Relaxed structures: Hf2TaNbC4

In Hf2TaNbC4, every Hf atom was replaced by Ti or V. Each began in the structure of Hf2TaNbC4, and the atoms and the lattice relaxed within its symmetry.

Hf2TaNbC4 (P4/mmm), relaxed in PBEsol (our DFT code):
{"group": "P4/mmm", "cell": {"a": 3.199, "c": 9.019}, "sites": [["C", "1a", 0, 0, 0], ["C", "1b", 0, 0, 0.5], ["C", "2h", 0.5, 0.5, 0.2528], ["Hf", "2g", 0, 0, 0.2487], ["Nb", "1c", 0.5, 0.5, 0], ["Ta", "1d", 0.5, 0.5, 0.5]]}

Hf2TaNbC4 (P4/mmm), relaxed in r2SCAN (our DFT code):
{"group": "P4/mmm", "cell": {"a": 3.22, "c": 9.081}, "sites": [["C", "1a", 0, 0, 0], ["C", "1b", 0, 0, 0.5], ["C", "2h", 0.5, 0.5, 0.2537], ["Hf", "2g", 0, 0, 0.2485], ["Nb", "1c", 0.5, 0.5, 0], ["Ta", "1d", 0.5, 0.5, 0.5]]}

Hf2TaNbC4 (P4/mmm), relaxed in optB88-vdW (CP2K):
{"group": "P4/mmm", "cell": {"a": 3.216, "c": 9.073}, "sites": [["C", "1a", 0, 0, 0], ["C", "1b", 0, 0, 0.5], ["C", "2h", 0.5, 0.5, 0.2539], ["Hf", "2g", 0, 0, 0.2485], ["Nb", "1c", 0.5, 0.5, 0], ["Ta", "1d", 0.5, 0.5, 0.5]]}

Ti2TaNbC4 (P4/mmm), relaxed in PBE (VASP):
{"group": "P4/mmm", "cell": {"a": 3.125, "c": 8.809}, "sites": [["C", "1a", 0, 0, 0], ["C", "1b", 0, 0, 0.5], ["C", "2h", 0.5, 0.5, 0.2512], ["Nb", "1c", 0.5, 0.5, 0], ["Ta", "1d", 0.5, 0.5, 0.5], ["Ti", "2g", 0, 0, 0.2476]]}

Ti2TaNbC4 (P4/mmm), relaxed in r2SCAN (our DFT code):
{"group": "P4/mmm", "cell": {"a": 3.119, "c": 8.793}, "sites": [["C", "1a", 0, 0, 0], ["C", "1b", 0, 0, 0.5], ["C", "2h", 0.5, 0.5, 0.2517], ["Nb", "1c", 0.5, 0.5, 0], ["Ta", "1d", 0.5, 0.5, 0.5], ["Ti", "2g", 0, 0, 0.2479]]}

Ti2TaNbC4 (P4/mmm), relaxed in optB88-vdW (CP2K):
{"group": "P4/mmm", "cell": {"a": 3.121, "c": 8.799}, "sites": [["C", "1a", 0, 0, 0], ["C", "1b", 0, 0, 0.5], ["C", "2h", 0.5, 0.5, 0.252], ["Nb", "1c", 0.5, 0.5, 0], ["Ta", "1d", 0.5, 0.5, 0.5], ["Ti", "2g", 0, 0, 0.2479]]}

V2TaNbC4 (P4/mmm), relaxed in PBE (VASP):
{"group": "P4/mmm", "cell": {"a": 3.079, "c": 8.671}, "sites": [["C", "1a", 0, 0, 0], ["C", "1b", 0, 0, 0.5], ["C", "2h", 0.5, 0.5, 0.2502], ["Nb", "1c", 0.5, 0.5, 0], ["Ta", "1d", 0.5, 0.5, 0.5], ["V", "2g", 0, 0, 0.2473]]}

V2TaNbC4 (P4/mmm), relaxed in r2SCAN (our DFT code):
{"group": "P4/mmm", "cell": {"a": 3.071, "c": 8.651}, "sites": [["C", "1a", 0, 0, 0], ["C", "1b", 0, 0, 0.5], ["C", "2h", 0.5, 0.5, 0.2506], ["Nb", "1c", 0.5, 0.5, 0], ["Ta", "1d", 0.5, 0.5, 0.5], ["V", "2g", 0, 0, 0.2476]]}

Ti2TaNbC4 (P4/mmm), held on the lattice of Hf2TaNbC4, relaxed in PBEsol (our DFT code):
{"group": "P4/mmm", "cell": {"a": 3.199, "c": 9.019}, "sites": [["C", "1a", 0, 0, 0], ["C", "1b", 0, 0, 0.5], ["C", "2h", 0.5, 0.5, 0.2517], ["Nb", "1c", 0.5, 0.5, 0], ["Ta", "1d", 0.5, 0.5, 0.5], ["Ti", "2g", 0, 0, 0.2474]]}

Ti2TaNbC4 (P4/mmm), held on the lattice of Hf2TaNbC4, relaxed in PBE (VASP):
{"group": "P4/mmm", "cell": {"a": 3.226, "c": 9.096}, "sites": [["C", "1a", 0, 0, 0], ["C", "1b", 0, 0, 0.5], ["C", "2h", 0.5, 0.5, 0.2516], ["Nb", "1c", 0.5, 0.5, 0], ["Ta", "1d", 0.5, 0.5, 0.5], ["Ti", "2g", 0, 0, 0.2469]]}

Ti2TaNbC4 (P4/mmm), held on the lattice of Hf2TaNbC4, relaxed in r2SCAN (our DFT code):
{"group": "P4/mmm", "cell": {"a": 3.22, "c": 9.081}, "sites": [["C", "1a", 0, 0, 0], ["C", "1b", 0, 0, 0.5], ["C", "2h", 0.5, 0.5, 0.2522], ["Nb", "1c", 0.5, 0.5, 0], ["Ta", "1d", 0.5, 0.5, 0.5], ["Ti", "2g", 0, 0, 0.2472]]}
